Relaxed structures: Pt2Cu3Al5

In Pt2Cu3Al5, every Pt atom was replaced by Co, Ni or Ru. Each began in the structure of Pt2Cu3Al5, and the atoms and the lattice relaxed within its symmetry.

Co2Cu3Al5 (P4/mmm), held on the lattice of Pt2Cu3Al5, spin-polarized, relaxed in PBE:
{"group": "P4/mmm", "cell": {"a": 3.143, "c": 14.192}, "sites": [["Al", "1a", 0, 0, 0], ["Al", "2g", 0, 0, 0.1899], ["Al", "2g", 0, 0, 0.3985], ["Co", "2h", 0.5, 0.5, 0.1008], ["Cu", "1d", 0.5, 0.5, 0.5], ["Cu", "2h", 0.5, 0.5, 0.2969]]}
